Relaxed structures: NaInO2

A uniaxial stress strained NaInO2 along [0001]. Positive strain is tensile. Indices refer to the conventional cell of the ordered crystal (R-3m). The atoms and the rest of the lattice relaxed, so that the only stress is the imposed one.

NaInO2 (R-3m), relaxed in LDA (CP2K):
{"group": "R-3m", "cell": {"a": 3.222, "c": 15.967}, "sites": [["In", "3a", 0, 0, 0], ["Na", "3b", 0, 0, 0.5], ["O", "6c", 0, 0, 0.2606]]}

NaInO2 (R-3m), -0.5% uniaxial strain along [0001], relaxed in PBEsol (VASP):
{"group": "R-3m", "cell": {"a": 3.248, "c": 16.307}, "sites": [["In", "3a", 0, 0, 0], ["Na", "3b", 0, 0, 0.5], ["O", "6c", 0, 0, 0.2616]]}

NaInO2 (R-3m), -0.5% uniaxial strain along [0001], relaxed in LDA (CP2K):
{"group": "R-3m", "cell": {"a": 3.224, "c": 15.888}, "sites": [["In", "3a", 0, 0, 0], ["Na", "3b", 0, 0, 0.5], ["O", "6c", 0, 0, 0.2604]]}

NaInO2 (R-3m), +0.5% uniaxial strain along [0001], relaxed in PBEsol (VASP):
{"group": "R-3m", "cell": {"a": 3.243, "c": 16.471}, "sites": [["In", "3a", 0, 0, 0], ["Na", "3b", 0, 0, 0.5], ["O", "6c", 0, 0, 0.262]]}

NaInO2 (R-3m), +0.5% uniaxial strain along [0001], relaxed in LDA (CP2K):
{"group": "R-3m", "cell": {"a": 3.219, "c": 16.047}, "sites": [["In", "3a", 0, 0, 0], ["Na", "3b", 0, 0, 0.5], ["O", "6c", 0, 0, 0.2607]]}

NaInO2 (R-3m), +1% uniaxial strain along [0001], relaxed in PBEsol (VASP):
{"group": "R-3m", "cell": {"a": 3.241, "c": 16.552}, "sites": [["In", "3a", 0, 0, 0], ["Na", "3b", 0, 0, 0.5], ["O", "6c", 0, 0, 0.2621]]}

NaInO2 (R-3m), +1% uniaxial strain along [0001], relaxed in LDA (CP2K):
{"group": "R-3m", "cell": {"a": 3.216, "c": 16.127}, "sites": [["In", "3a", 0, 0, 0], ["Na", "3b", 0, 0, 0.5], ["O", "6c", 0, 0, 0.2609]]}

NaInO2 (R-3m), +1% uniaxial strain along [0001], other dimensions held, relaxed in PBEsol (VASP):
{"group": "R-3m", "cell": {"a": 3.245, "c": 16.552}, "sites": [["In", "3a", 0, 0, 0], ["Na", "3b", 0, 0, 0.5], ["O", "6c", 0, 0, 0.2622]]}

NaInO2 (R-3m), +1% uniaxial strain along [0001], other dimensions held, relaxed in LDA (CP2K):
{"group": "R-3m", "cell": {"a": 3.222, "c": 16.127}, "sites": [["In", "3a", 0, 0, 0], ["Na", "3b", 0, 0, 0.5], ["O", "6c", 0, 0, 0.261]]}
